Relaxed structures: Ti4MoNi

Films of Ti4MoNi with (110) faces were cut to different thicknesses. Each has the bulk's composition, and bare surfaces. The in-plane lattice was held at the bulk's, and all atoms relaxed.

The (110) surface of Ti4MoNi (P4/mmm), 4.4 Å film, relaxed in r2SCAN (VASP):
12
Lattice="9.4627 0 0 0 4.4107 0 0 0 15.1838" pbc="T T F"
Mo 0 2.205 6.5
Ti 3.306 2.205 6.551
Ti 6.157 2.205 6.551
Ti 1.507 0 6.656
Ni 4.731 0 6.739
Ti 7.956 0 6.656
Ni 4.731 2.205 8.445
Ti 1.507 2.205 8.528
Ti 7.956 2.205 8.528
Ti 3.306 0 8.633
Ti 6.157 0 8.633
Mo 0 0 8.684

The (110) surface of Ti4MoNi (P4/mmm), 4.4 Å film, relaxed in PBEsol (VASP):
12
Lattice="9.3575 0 0 0 4.3647 0 0 0 15.1838" pbc="T T F"
Mo 0 2.182 6.537
Ti 1.496 0 6.64
Ti 7.862 0 6.64
Ti 3.255 2.182 6.554
Ti 6.103 2.182 6.554
Ni 4.679 0 6.752
Ni 4.679 2.182 8.432
Ti 1.496 2.182 8.544
Ti 7.862 2.182 8.544
Mo 0 0 8.647
Ti 3.255 0 8.63
Ti 6.103 0 8.63

The (110) surface of Ti4MoNi (P4/mmm), 6.6 Å film, relaxed in r2SCAN (VASP):
18
Lattice="9.4627 0 0 0 4.4107 0 0 0 17.3676" pbc="T T F"
Mo 0 2.205 6.447
Ti 1.454 0 6.563
Ti 8.008 0 6.563
Ti 3.298 2.205 6.588
Ti 6.164 2.205 6.588
Ni 4.731 0 6.736
Mo 0 0 8.684
Ti 3.234 0 8.684
Ti 6.229 0 8.684
Ti 1.534 2.205 8.684
Ni 4.731 2.205 8.684
Ti 7.929 2.205 8.684
Ni 4.731 0 10.632
Ti 1.454 0 10.805
Ti 8.008 0 10.805
Ti 3.298 2.205 10.779
Ti 6.164 2.205 10.779
Mo 0 2.205 10.921

The (110) surface of Ti4MoNi (P4/mmm), 6.6 Å film, relaxed in PBEsol (VASP):
18
Lattice="9.3575 0 0 0 4.3647 0 0 0 17.3676" pbc="T T F"
Mo 0 2.182 6.489
Ti 1.45 0 6.572
Ti 7.908 0 6.572
Ti 3.257 2.182 6.594
Ti 6.1 2.182 6.594
Ni 4.679 0 6.737
Mo 0 0 8.684
Ti 3.199 0 8.684
Ti 6.159 0 8.684
Ti 1.532 2.182 8.684
Ni 4.679 2.182 8.684
Ti 7.826 2.182 8.684
Ni 4.679 0 10.631
Ti 1.45 0 10.795
Ti 7.908 0 10.795
Ti 3.257 2.182 10.774
Ti 6.1 2.182 10.774
Mo 0 2.182 10.879

The (110) surface of Ti4MoNi (P4/mmm), 8.7 Å film, relaxed in r2SCAN (VASP):
24
Lattice="9.4627 0 0 0 4.4107 0 0 0 19.5514" pbc="T T F"
Mo 0 2.205 6.435
Ti 1.478 0 6.573
Ti 7.985 0 6.573
Ti 3.326 2.205 6.581
Ti 6.137 2.205 6.581
Ni 4.731 0 6.75
Ti 1.513 2.205 8.617
Ni 4.731 2.205 8.636
Ti 7.95 2.205 8.617
Mo 0 0 8.661
Ti 3.256 0 8.707
Ti 6.207 0 8.707
Ti 3.256 2.205 10.844
Ti 6.207 2.205 10.844
Ti 1.513 0 10.934
Ni 4.731 0 10.915
Ti 7.95 0 10.934
Mo 0 2.205 10.891
Ni 4.731 2.205 12.802
Ti 3.326 0 12.971
Ti 6.137 0 12.971
Ti 1.478 2.205 12.978
Ti 7.985 2.205 12.978
Mo 0 0 13.117

The (110) surface of Ti4MoNi (P4/mmm), 8.7 Å film, relaxed in PBEsol (VASP):
24
Lattice="9.3575 0 0 0 4.3647 0 0 0 19.5514" pbc="T T F"
Mo 0 2.182 6.494
Ti 1.469 0 6.594
Ti 7.889 0 6.594
Ti 3.283 2.182 6.594
Ti 6.075 2.182 6.594
Ni 4.679 0 6.758
Ti 1.511 2.182 8.635
Ni 4.679 2.182 8.645
Ti 7.847 2.182 8.635
Mo 0 0 8.672
Ti 3.219 0 8.711
Ti 6.139 0 8.711
Ti 3.219 2.182 10.841
Ti 6.139 2.182 10.841
Ti 1.511 0 10.917
Ni 4.679 0 10.906
Ti 7.847 0 10.917
Mo 0 2.182 10.88
Ni 4.679 2.182 12.794
Ti 3.283 0 12.957
Ti 6.075 0 12.957
Ti 1.469 2.182 12.957
Ti 7.889 2.182 12.957
Mo 0 0 13.057
